Magnetic moments of SrGd2ZnSe5 (I4/mcm)

The starting structure is that of BaLa2ZnS5 (I4/mcm), with La replaced by Gd, S replaced by Se, and Ba replaced by Sr.

Method
VASP relaxed the atoms and the lattice in PBE+U, with PBE PAW potentials (Zn, Se, Sr_sv, Gd), a 520 eV cutoff, Gaussian smearing of 0.05 eV, U = 6 eV on Gd f and 4×4×4 k-points along the computed cell's own vectors. The spins are collinear and spin–orbit coupling is left out, so no moment has an orbital part. An atom's moment is the part within a sphere round it, so the atoms' moments needn't add up to the cell's. In a test, a search of spin orders like the one below ended with antiparallel spins for three in four known antiferromagnets, and with parallel ones for seven in eight ferromagnets.

Computing times, on virtual CPUs of a shared Intel Xeon server
Method | k-points | Work | Runs | Total CPU time
PBE+U (VASP) | 4×4×4 | 1 cell of 18 atoms, relaxed | 6 | 17 h
A total includes any relaxation, mostly from another method's geometry, and further runs for band edges, spin states, other properties or references, whose cells and meshes can differ.

The PBE+U formation energy is against the pure elements, each relaxed by the same method. It includes the fitted corrections of Wang et al. (2021) that the Materials Project uses: −0.472 eV for each Se. In a test on known compounds, such values lay typically 0.05 eV per atom from measured enthalpies, and over 0.18 in one case of ten. It doesn't show whether the crystal is stable against other compounds.

Results
Net spin moment of the 18-atom cell: PBE+U gives 0.00 μB
Formation energy: PBE+U gives −1.809 eV/atom
Volume: PBE+U gives 25.50 Å³ per atom

In PBE+U the state given has antiparallel spins that cancel, and a gap at the computed k-points. Its spins started with sizes of 7 μB on Gd. The crystal was first relaxed from a start with parallel spins, and two other patterns of signs were then tried at that geometry. The lower lay 2 meV per atom of Gd below the first state, so it was relaxed in its turn and is the one given. The first had parallel spins, with a net moment of 28.00 μB for this cell. So small a difference leaves the true order open. The relaxation kept the symmetry of the atoms and their starting spins. Any distortions of under 0.02 Å were then averaged out.

Structure
The crystal is tetragonal (I4/mcm). Its 18-atom cell in JSON:
{"lattice_angstrom": [[-4.024, 4.024, 7.0865], [4.024, -4.024, 7.0865], [4.024, 4.024, -7.0865]], "species": ["Zn", "Zn", "Se", "Se", "Se", "Se", "Se", "Se", "Se", "Se", "Se", "Se", "Sr", "Sr", "Gd", "Gd", "Gd", "Gd"], "fractional": [[0.75, 0.25, 0.5], [0.25, 0.75, 0.5], [0.4798, 0.9798, 0.1918], [0.212, 0.712, 0.1918], [0.5202, 0.0202, 0.8082], [0.0202, 0.212, 0.5], [0.712, 0.5202, 0.5], [0.9798, 0.788, 0.5], [0.288, 0.4798, 0.5], [0.788, 0.288, 0.8082], [0.5, 0.5, 0.0], [0.0, 0.0, 0.0], [0.25, 0.25, 0.0], [0.75, 0.75, 0.0], [0.3421, 0.1579, 0.5], [0.1579, 0.6579, 0.8159], [0.8421, 0.3421, 0.1841], [0.6579, 0.8421, 0.5]]}

Spin moments in μB, in the same order of atoms:
PBE+U: 0.00 0.00 −0.01 −0.01 0.01 −0.01 0.01 0.01 −0.01 0.01 0.00 0.00 0.00 0.00 6.88 6.88 −6.88 −6.88